Relaxed structures: Pb2SnTiO6

The crystal structure of Pb2SnTiO6 was changed from Fm-3m to P4mm or R3m. The composition was held, and the atoms and the lattice relaxed within each structure's symmetry.

Pb2SnTiO6 (P4mm), relaxed in r2SCAN (VASP):
{"group": "P4mm", "cell": {"a": 5.643, "c": 4.171}, "sites": [["O", "1a", 0, 0, 0.1192], ["O", "1b", 0.5, 0.5, 0.0882], ["O", "4d", 0.2436, 0.2436, 0.626], ["Pb", "2c", 0, 0.5, 0.0065], ["Sn", "1b", 0.5, 0.5, 0.5723], ["Ti", "1a", 0, 0, 0.5424]]}
